Relaxed structures: RuPt4NiGe4

One point defect at a time was put into RuPt4NiGe4: Ge vacancy (next to 2 Ni, 4 Pt and 2 Ru); Ge vacancy (next to 6 Pt and 1 Ru). The perfect cell has 30 atoms. Its lattice was held, and the atoms relaxed.

A neutral Ge vacancy (next to 2 Ni, 4 Pt and 2 Ru) in RuPt4NiGe4 (Amm2), 30-atom cell, relaxed in r2SCAN:
29
Lattice="-7.4005 0 0 0 -5.0986 -6.1402 0 -5.0986 6.1402" pbc="T T T"
Ni -0.015 -5.099 -5.73
Pt -5.123 -5.099 -4.229
Pt -2.281 -5.099 -4.215
Ge -0.009 -5.099 -3.218
Ge -3.663 -6.842 -2.932
Ge -3.663 -3.356 -2.932
Pt -6.055 -6.79 -1.91
Pt -6.055 -3.407 -1.91
Pt -1.369 -6.721 -1.848
Pt -1.369 -3.476 -1.848
Ru -3.727 -6.864 -0.467
Ru -3.727 -3.333 -0.467
Ge -5.536 -8.508 0.002
Ge -1.817 -8.427 0.041
Ge -5.499 -5.099 -0.007
Ge -1.817 -1.77 0.041
Ge -5.536 -1.689 0.002
Ni -7.365 -6.888 0.414
Ni -7.365 -3.309 0.414
Pt -5.15 -6.793 1.912
Pt -2.308 -6.668 1.856
Pt -2.308 -3.529 1.856
Pt -5.15 -3.404 1.912
Ge -0.064 -6.828 2.913
Ge -0.064 -3.369 2.913
Ge -3.709 -5.099 3.246
Pt -6.037 -5.099 4.245
Pt -1.345 -5.099 4.247
Ru -3.66 -5.099 5.702

A neutral Ge vacancy (next to 2 Ni, 4 Pt and 2 Ru) in RuPt4NiGe4 (Amm2), 30-atom cell, relaxed in PBEsol:
29
Lattice="-7.3924 0 0 0 -5.05 -6.116 0 -5.05 6.116" pbc="T T T"
Ni -0.008 -5.05 -5.707
Pt -5.099 -5.05 -4.206
Pt -2.277 -5.05 -4.204
Ge -7.389 -5.05 -3.243
Ge -3.646 -6.787 -2.915
Ge -3.646 -3.313 -2.915
Pt -6.041 -6.723 -1.911
Pt -6.041 -3.377 -1.911
Pt -1.366 -6.619 -1.833
Pt -1.366 -3.481 -1.833
Ru -3.721 -6.765 -0.461
Ru -3.721 -3.335 -0.461
Ge -5.537 -8.419 0.001
Ge -1.815 -8.342 0.03
Ge -5.534 -5.05 -0.002
Ge -1.815 -1.758 0.03
Ge -5.537 -1.681 0.001
Ni -7.362 -6.796 0.419
Ni -7.362 -3.304 0.419
Pt -2.304 -6.58 1.84
Pt -2.304 -3.52 1.84
Pt -5.141 -6.726 1.912
Pt -5.141 -3.374 1.912
Ge -0.069 -6.773 2.897
Ge -0.069 -3.327 2.897
Ge -3.711 -5.05 3.254
Pt -6.037 -5.05 4.225
Pt -1.35 -5.05 4.233
Ru -3.66 -5.05 5.689

A neutral Ge vacancy (next to 6 Pt and 1 Ru) in RuPt4NiGe4 (Amm2), 30-atom cell, relaxed in r2SCAN:
{"group": "Amm2", "cell": {"a": 7.4, "b": 10.197, "c": 12.28}, "sites": [["Ge", "2a", 0, 0, 0.7593], ["Ge", "4c", 0.2484, 0, 0.5045], ["Ge", "4d", 0, 0.157, 0.2629], ["Ge", "4e", 0.5, 0.1793, 0.7398], ["Ge", "8f", 0.2491, 0.1688, 0.9935], ["Ni", "2a", 0, 0, 0.9644], ["Ni", "4d", 0, 0.1607, 0.4684], ["Pt", "4c", 0.1946, 0, 0.1527], ["Pt", "4c", 0.3088, 0, 0.8428], ["Pt", "8f", 0.1844, 0.173, 0.6564], ["Pt", "8f", 0.3084, 0.1575, 0.3453], ["Ru", "2b", 0.5, 0, 0.0415], ["Ru", "4e", 0.5, 0.1684, 0.5381]]}

A neutral Ge vacancy (next to 6 Pt and 1 Ru) in RuPt4NiGe4 (Amm2), 30-atom cell, relaxed in PBEsol:
{"group": "Amm2", "cell": {"a": 7.392, "b": 10.1, "c": 12.232}, "sites": [["Ge", "2a", 0, 0, 0.7574], ["Ge", "4c", 0.246, 0, 0.5122], ["Ge", "4d", 0, 0.1536, 0.266], ["Ge", "4e", 0.5, 0.1833, 0.7409], ["Ge", "8f", 0.2486, 0.1694, 0.9901], ["Ni", "2a", 0, 0, 0.9621], ["Ni", "4d", 0, 0.1599, 0.4681], ["Pt", "4c", 0.1957, 0, 0.1508], ["Pt", "4c", 0.3093, 0, 0.8397], ["Pt", "8f", 0.1848, 0.1785, 0.6578], ["Pt", "8f", 0.3111, 0.1491, 0.3454], ["Ru", "2b", 0.5, 0, 0.0389], ["Ru", "4e", 0.5, 0.1695, 0.5386]]}
